Ba2IrPdO6 (Fm-3m)

Ba2IrPdO6 was built from Ba2IrNiO6 (Fm-3m) by replacing Ni by Pd.

How was it computed?
VASP relaxed the cell in PBEsol, with PBE PAW potentials (O, Pd, Ba_sv_GW, Ir), a 520 eV cutoff, Gaussian smearing of 0.1 eV. That geometry also served for PBEsol+SOC (VASP).

Computing times, on virtual CPUs of a shared Intel Xeon server
Method | k-points | One run
PBEsol (VASP) | 7×7×7 | not given
PBEsol+SOC (VASP) | 7×7×7 | not given
r2SCAN (VASP) | 7×7×7 | not given
mBEEF (VASP) | 7×7×7 | not given
PBEsol+DMFT (w2dynamics) | 12×12×12 | 9.8 min on 8 CPUs
One run is the wall time to compute the 10-atom cell from scratch, at fixed geometry with those k-points, plus any analysis of its bands, orbitals and charges, which differs between methods. DMFT's k-points and times are for primitive cells, which can have fewer atoms, and one run covers its bands and all the iterations of its loop.

A machine-learned potential finds that this structure, once disturbed, distorts and gains at least 49 meV per atom. PBEsol: This metal's phonons change too much with the k-mesh or smearing to give. The density of states is a broadened average over interpolated bands, and can be 20% or more from the value at the Fermi level itself.

Where are the atoms?
The crystal is cubic (Fm-3m). Its primitive cell in JSON:
{"lattice_angstrom": [[0.0, 4.0556, 4.0556], [4.0556, 0.0, 4.0556], [4.0556, 4.0556, 0.0]], "species": ["O", "O", "O", "O", "O", "O", "Pd", "Ba", "Ba", "Ir"], "fractional": [[0.7422, 0.2578, 0.2578], [0.2578, 0.7422, 0.7422], [0.2578, 0.7422, 0.2578], [0.7422, 0.2578, 0.7422], [0.2578, 0.2578, 0.7422], [0.7422, 0.7422, 0.2578], [0.0, 0.0, 0.0], [0.25, 0.25, 0.25], [0.75, 0.75, 0.75], [0.5, 0.5, 0.5]]}

What does the calculation predict?
Method | Formation energy (eV/atom) | Volume per atom (Å³) | Bulk modulus (GPa) | Density of states at E_F (states/eV per atom)
PBEsol | −1.566 | 13.34 | 144 | 1.26
PBEsol+SOC | n/a | n/a | n/a | 0.81

It has no band gap in PBEsol, and the states at the Fermi level are mainly Ir d and O p. Local-orbital vdW-DF in the program SIESTA disagrees on the volume per atom, giving 14.72 Å³. The machine-learned potential CHGNet 0.3.0 disagrees on the volume per atom, giving 14.63 Å³. The hybrid HSE06 in the program VASP has no result, as it failed a test of convergence. Dynamical mean-field theory (PBEsol+DMFT in w2dynamics; U = 5.2 eV and J = 0.7 eV on Pd d; a static U of 8 eV on O p) describes the paramagnet at 600 K. Such results depend on U and J, and some true Mott insulators stay metals. The paramagnet is a Fermi liquid. It has a mass enhancement of 1.1 and no large unscreened d moment.

What is known of its stability?
At 0 K, PBEsol finds it unstable, with imaginary vibration at the zone centre (down to 184i cm⁻¹).